Crystal record: MgY2ScO (P4/mmm)

MgY2ScO was derived from MgY2ScN (P4/mmm) by replacing N by O.

We optimised the atoms and lattice with plane-wave r2SCAN in our DFT code, keeping the symmetry. For comparison we relaxed it with the hybrid HSE06 (our DFT code), PBEsol (our DFT code) and the machine-learned potential SevenNet-0.

Computing times, on virtual CPUs of a shared AMD EPYC server
Method | k-points | One run
r2SCAN (our DFT code) | 8×8×8 | 38 s on 1 CPU
r2SCAN (VASP) | 8×8×8 | not given
PBEsol (our DFT code) | 8×8×8 | 25 s on 1 CPU
r2SCAN (our DFT code, second run) | 8×8×8 | 23 s on 1 CPU
SCAN+rVV10 (VASP) | 8×8×8 | not given
HSE06 (our DFT code) | 7×7×7 | 43 s on 4 CPUs
HISS (our DFT code) | 7×7×7 | 36 s on 4 CPUs
SevenNet-0 | n/a | under 1 s on 1 CPU
One run is the wall time to compute the 5-atom cell from scratch, at fixed geometry with those k-points, plus any analysis of its bands, orbitals and charges, which differs between methods.

HSE06 tends to make a metal's bands too wide and its moments too large, so a GGA is often nearer to measurement. The density of states is a broadened average over interpolated bands, and can be 20% or more from the value at the Fermi level itself.

{"space_group": "P4/mmm (No. 123)", "abc_angstrom": [4.88, 4.88, 4.424], "angles": [90, 90, 90], "sites": [["O", "1b", 0, 0, 0.5], ["Mg", "1c", 0.5, 0.5, 0], ["Sc", "1a", 0, 0, 0], ["Y", "2e", 0, 0.5, 0.5]]}

At 0 K, r2SCAN finds no imaginary vibration at the zone centre.

Formation energy (eV/atom): r2SCAN gives −1.324, HSE06 gives −1.246, PBEsol gives −1.272, SevenNet-0 gives −1.278
Volume per atom (Å³): r2SCAN gives 21.07, HSE06 gives 21.04, PBEsol gives 20.38, SevenNet-0 gives 20.98
Bulk modulus (GPa): PBEsol gives 78, SevenNet-0 gives 80
Density of states at E_F (states/eV per atom): r2SCAN gives 0.78, HSE06 gives 0.66, PBEsol gives 0.84
Shear modulus (GPa): PBEsol gives 46, SevenNet-0 gives 39
Debye temperature from elasticity (K): PBEsol gives 397, SevenNet-0 gives 366
Highest phonon at Γ (cm⁻¹): r2SCAN gives 379, HSE06 gives 360, PBEsol gives 412, SevenNet-0 gives 236

It has no band gap in r2SCAN, and the states at the Fermi level are mainly Y d and Sc d. It has none in HSE06 or HISS either.